TaAlW6 (P4/mmm)

This crystal was modelled from TaNbW6 (P4/mmm) by replacing Nb by Al.

Structure relaxed by r2SCAN in our DFT code. Relaxed separately: PBEsol (our DFT code).

Computing times, on virtual CPUs of a shared AMD EPYC server
Method | k-points | One run
r2SCAN (our DFT code) | 9×9×6 | 46 s on 1 CPU
PBEsol (our DFT code) | 9×9×6 | 33 s on 1 CPU
mBEEF (VASP) | 9×9×6 | not given
LAK (VASP) | 9×9×6 | not given
HSE06 (our DFT code) | 7×7×5 | 48 s on 4 CPUs
One run is the wall time to compute the 8-atom cell from scratch, at fixed geometry with those k-points, plus any analysis of its bands, orbitals and charges, which differs between methods.

The resistivity is only the part that phonons cause in a perfect, ordered crystal, by the Boltzmann equation with harmonic phonons and no thermal expansion. In tests, half of 74 compounds measured 1.1 to 2 times r2SCAN's value, or 1.2 to 2.1 times PBEsol's, in part from their defects. A quarter measured more, carbides often several times as much, and a few about a third less than was computed. Spin-orbit coupling is left out, and can matter with Ta or W: in tests with Ta, W, Re, Ir and Pt, leaving it out put the resistivity 4 to 36% low. The mean over directions is the inverse of the mean conductivity, and is near a polycrystal's value.

Formation energy (eV/atom): r2SCAN gives 0.045, PBEsol gives 0.049
Volume per atom (Å³): r2SCAN gives 16.00, PBEsol gives 15.77
Resistivity from phonons at 300 K (mean over directions), in μΩ cm: r2SCAN gives 28.98, PBEsol gives 23.97
Bulk modulus (GPa): PBEsol gives 273

It has no band gap in r2SCAN, and the states at the Fermi level are mainly W d. It has none in HSE06 either.

At 0 K, r2SCAN finds no imaginary vibration in a supercell of 144 atoms. In r2SCAN it is unstable against its elements.

The crystal is tetragonal (P4/mmm). Its primitive cell in POSCAR format:
TaAlW6
1.0
4.4845 0 0
0 4.4845 0
0 0 6.3631
Al Ta W
1 1 6
Direct
0.5 0.5 0.5
0 0 0
0 0 0.5
0.5 0.5 0
0 0.5 0.2481
0 0.5 0.7519
0.5 0 0.2481
0.5 0 0.7519